Crystal record: NaCo2SbO4 (P4/nmm)

The starting structure is that of LiPd2BiO4 (P4/nmm), with Pd replaced by Co, Bi replaced by Sb, and Li replaced by Na.

VASP relaxed the atoms and the lattice in PBE+U, with PBE PAW potentials (O, Na_pv, Co, Sb), a 520 eV cutoff, Gaussian smearing of 0.05 eV, U = 3.32 eV on Co d and 3×3×5 k-points along the computed cell's own vectors. r2SCAN was run once at that geometry, with no U, from the same starting spins. The spins are collinear and spin–orbit coupling is left out, so no moment has an orbital part. An atom's moment is the part within a sphere round it, so the atoms' moments needn't add up to the cell's. In a test, such moments on V to Ni lay typically 0.2 to 0.4 μB from measured ordered moments. In a test, a search of spin orders like the one below ended with antiparallel spins for three in four known antiferromagnets, and with parallel ones for seven in eight ferromagnets.

Computing times, on virtual CPUs of a shared Intel Xeon server
Method | k-points | Work | Runs | Total CPU time
PBE+U (VASP) | 3×3×5 | 1 cell of 16 atoms, relaxed | 12 | 62 min
r2SCAN (VASP) | 3×3×5 | 1 cell of 16 atoms, fixed geometry | 1 | 15 min
A total includes any relaxation, mostly from another method's geometry, and further runs for band edges, spin states, other properties or references, whose cells and meshes can differ.

The PBE+U formation energy is against the pure elements, each relaxed by the same method but with no U on Co. It includes the fitted corrections of Wang et al. (2021) that the Materials Project uses: −0.687 eV for each O and −1.638 eV for each Co. In a test on known compounds, such values lay typically 0.05 eV per atom from measured enthalpies, and over 0.18 in one case of ten. It doesn't show whether the crystal is stable against other compounds.

The crystal is tetragonal (P4/nmm). Its 16-atom cell in JSON:
{"lattice_angstrom": [[7.2124, 0.0, 0.0], [0.0, 7.2124, 0.0], [0.0, 0.0, 4.7478]], "species": ["O", "O", "O", "O", "O", "O", "O", "O", "Na", "Na", "Co", "Co", "Co", "Co", "Sb", "Sb"], "fractional": [[0.2441, 0.0, 0.8216], [0.0, 0.7559, 0.1784], [0.7559, 0.0, 0.8216], [0.2559, 0.5, 0.1784], [0.0, 0.2441, 0.1784], [0.5, 0.2559, 0.8216], [0.7441, 0.5, 0.1784], [0.5, 0.7441, 0.8216], [0.0, 0.0, 0.5], [0.5, 0.5, 0.5], [0.25, 0.25, 0.0], [0.25, 0.75, 0.0], [0.75, 0.75, 0.0], [0.75, 0.25, 0.0], [0.0, 0.5, 0.3797], [0.5, 0.0, 0.6203]]}

Spin moments in μB, in the same order of atoms:
PBE+U: 0.00 0.00 0.00 0.00 0.00 0.00 0.00 0.00 0.00 0.00 2.64 −2.64 2.64 −2.64 0.00 0.00
r2SCAN: 0.00 0.00 0.00 0.00 0.00 0.00 0.00 0.00 0.00 0.00 2.56 −2.56 2.56 −2.56 0.00 0.00

Property | Method and value
Net spin moment of the 16-atom cell | PBE+U gives 0.00 μB, r2SCAN gives 0.00 μB
Formation energy | PBE+U gives −1.513 eV/atom
Volume | PBE+U gives 15.44 Å³ per atom

In PBE+U the state given has antiparallel spins that cancel, and a gap at the computed k-points. Its spins started with sizes of 4 μB on Co. The crystal was first relaxed from a start with parallel spins, and two other patterns of signs were then tried at that geometry. The lower lay 73 meV per atom of Co below the first state, so it was relaxed in its turn and is the one given. The first had parallel spins, with a net moment of 12.00 μB for this cell. An order that wasn't tried may lie lower. The relaxation kept the symmetry of the atoms and their starting spins. Any distortions of under 0.02 Å were then averaged out.